Relaxed structures: FeCo2Ge

In FeCo2Ge, one Fe atom in 8 was replaced by Ag, In or Pb. All runs used one cell of 32 atoms, in which the atoms and the lattice relaxed.

Ag substituting for Fe in FeCo2Ge (Fm-3m), 1 in 8, spin-polarized, relaxed in r2SCAN:
{"group": "Fm-3m", "cell": {"a": 11.429}, "sites": [["Ag", "4a", 0, 0, 0], ["Co", "32f", 0.1243, 0.1243, 0.3757], ["Co", "32f", 0.1304, 0.1304, 0.1304], ["Fe", "4b", 0, 0, 0.5], ["Fe", "24d", 0, 0.25, 0.25], ["Ge", "8c", 0.25, 0.25, 0.25], ["Ge", "24e", 0, 0, 0.2486]]}

Ag substituting for Fe in FeCo2Ge (Fm-3m), 1 in 8, spin-polarized, relaxed in PBEsol:
{"group": "Fm-3m", "cell": {"a": 11.357}, "sites": [["Ag", "4a", 0, 0, 0], ["Co", "32f", 0.1242, 0.1242, 0.3758], ["Co", "32f", 0.1304, 0.1304, 0.1304], ["Fe", "4b", 0, 0, 0.5], ["Fe", "24d", 0, 0.25, 0.25], ["Ge", "8c", 0.25, 0.25, 0.25], ["Ge", "24e", 0, 0, 0.249]]}

In substituting for Fe in FeCo2Ge (Fm-3m), 1 in 8, spin-polarized, relaxed in r2SCAN:
{"group": "Fm-3m", "cell": {"a": 11.476}, "sites": [["Co", "32f", 0.1249, 0.1249, 0.3751], ["Co", "32f", 0.1292, 0.1292, 0.1292], ["Fe", "4b", 0, 0, 0.5], ["Fe", "24d", 0, 0.25, 0.25], ["Ge", "8c", 0.25, 0.25, 0.25], ["Ge", "24e", 0, 0, 0.2528], ["In", "4a", 0, 0, 0]]}

In substituting for Fe in FeCo2Ge (Fm-3m), 1 in 8, spin-polarized, relaxed in PBEsol:
{"group": "Fm-3m", "cell": {"a": 11.392}, "sites": [["Co", "32f", 0.1249, 0.1249, 0.3751], ["Co", "32f", 0.1293, 0.1293, 0.1293], ["Fe", "4b", 0, 0, 0.5], ["Fe", "24d", 0, 0.25, 0.25], ["Ge", "8c", 0.25, 0.25, 0.25], ["Ge", "24e", 0, 0, 0.2533], ["In", "4a", 0, 0, 0]]}

Pb substituting for Fe in FeCo2Ge (Fm-3m), 1 in 8, spin-polarized, relaxed in r2SCAN:
{"group": "Fm-3m", "cell": {"a": 11.534}, "sites": [["Co", "32f", 0.1252, 0.1252, 0.3748], ["Co", "32f", 0.1298, 0.1298, 0.1298], ["Fe", "4b", 0, 0, 0.5], ["Fe", "24d", 0, 0.25, 0.25], ["Ge", "8c", 0.25, 0.25, 0.25], ["Ge", "24e", 0, 0, 0.2571], ["Pb", "4a", 0, 0, 0]]}

Pb substituting for Fe in FeCo2Ge (Fm-3m), 1 in 8, spin-polarized, relaxed in PBEsol:
{"group": "Fm-3m", "cell": {"a": 11.437}, "sites": [["Co", "32f", 0.1254, 0.1254, 0.3746], ["Co", "32f", 0.1301, 0.1301, 0.1301], ["Fe", "4b", 0, 0, 0.5], ["Fe", "24d", 0, 0.25, 0.25], ["Ge", "8c", 0.25, 0.25, 0.25], ["Ge", "24e", 0, 0, 0.2573], ["Pb", "4a", 0, 0, 0]]}
